Mg2AgZn (Fm-3m)

The starting structure is that of Mg2AgCd (Fm-3m), with Cd replaced by Zn.

Structure relaxed by PBE in a DFT program. Relaxed separately: the machine-learned potential PET-OMAD-S and r2SCAN.

Computing times, on virtual CPUs of a shared Intel Xeon (Granite Rapids) server
Method | k-points | One run
PBE | 10×10×10 | 12 s on 1 CPU
r2SCAN | 10×10×10 | 14 s on 1 CPU
PET-OMAD-S | n/a | under 1 s on 1 CPU
One run is the wall time to compute the 4-atom cell from scratch, at fixed geometry with those k-points, plus any analysis of its bands, orbitals and charges, which differs between methods.

The density of states is a broadened average over interpolated bands, and can be 20% or more from the value at the Fermi level itself. The Fermi velocity is from interpolated bands, which at times puts it 10 to 20% too low.

The crystal is cubic, Fm-3m (No. 225), with a = 6.639 Å. Its sites are Mg 8c (1/4, 1/4, 1/4); Zn 4a (0, 0, 0); Ag 4b (0, 0, 1/2).

Property | PBE | PET-OMAD-S | r2SCAN
Formation energy (eV/atom) | −0.159 | −0.160 | −0.134
Volume per atom (Å³) | 18.29 | 17.40 | 17.70
Bulk modulus (GPa) | 57 | 62 | 64
Density of states at E_F (states/eV per atom) | 0.29 | n/a | 0.26
Shear modulus (GPa) | 23 | 24 | 29
Highest phonon at Γ (cm⁻¹) | 225 | 243 | 243
Mean Fermi velocity (10⁵ m/s) | 12.4 | n/a | 13.3

It has no band gap in PBE.

At 0 K, PBE finds no imaginary vibration at the zone centre.